Magnetic moments of PrCoP4 (Pbam)

The starting structure is that of ErOsB4 (Pbam), with Er replaced by Pr, Os replaced by Co, and B replaced by P.

Method
VASP relaxed the atoms and the lattice in PBE, with PBE PAW potentials (P, Co, Pr_3), a 520 eV cutoff, Gaussian smearing of 0.1 eV and 3×2×8 k-points along the computed cell's own vectors. The spins are collinear and spin–orbit coupling is left out, so no moment has an orbital part. An atom's moment is the part within a sphere round it, so the atoms' moments needn't add up to the cell's.

Computing times, on virtual CPUs of a shared Intel Xeon server
Method | k-points | Work | Runs | Total CPU time
PBE (VASP) | 3×2×8 | 1 cell of 24 atoms, relaxed | 8 | 6.5 h
A total includes any relaxation, mostly from another method's geometry, and further runs for band edges, spin states, other properties or references, whose cells and meshes can differ.

The atoms moved far, or the cell changed much in shape, as it relaxed. So its bonds may not be those of the starting structure. The 4f electrons of Pr are frozen in the core, as in Pr³⁺, so no computed moment includes theirs. By Hund's rules the free ion has 3.2 μB, from spin and orbit together, and a crystal's field can lower that. The PBE formation energy is against the pure elements, each relaxed by the same method, and has no fitted corrections. In a test on known compounds, such values lay typically 0.05 eV per atom from measured enthalpies, and over 0.18 in one case of ten. It doesn't show whether the crystal is stable against other compounds.

Structure
The crystal is orthorhombic, Pbam (No. 55), with a = 8.118 Å, b = 15.881 Å, c = 3.536 Å. These and the sites are of the conventional cell, and the computed one has 24 atoms.

Element | Site | Position | Spin moment in PBE, without the 4f electrons of Pr (μB)
P | 4h | 0.4900, 0.2697, 1/2 | 0.00
P | 4h | 0.0144, 0.0725, 1/2 | 0.00
P | 4h | 0.4858, 0.0664, 1/2 | 0.00
P | 4h | 0.2310, 0.3680, 1/2 | 0.00
Co | 4g | 0.3950, 0.3561, 0 | 0.00
Pr | 4g | 0.2650, 0.1708, 0 | 0.00

Results
Net spin moment of the 24-atom cell, without the 4f electrons of Pr: PBE gives 0.00 μB
Formation energy: PBE gives −0.493 eV/atom
Volume: PBE gives 19.00 Å³ per atom

In PBE the state given has no atom with a moment of 0.1 μB or more, and no gap or one of under 0.1 eV. Its spins started with sizes of 2.5 μB on Co. The crystal was first relaxed from a start with parallel spins, and two other patterns of signs were then tried at that geometry. Both ended with much the same moments as the first. An order that wasn't tried may lie lower. The relaxation kept the symmetry of the atoms and their starting spins. Any distortions of under 0.02 Å were then averaged out.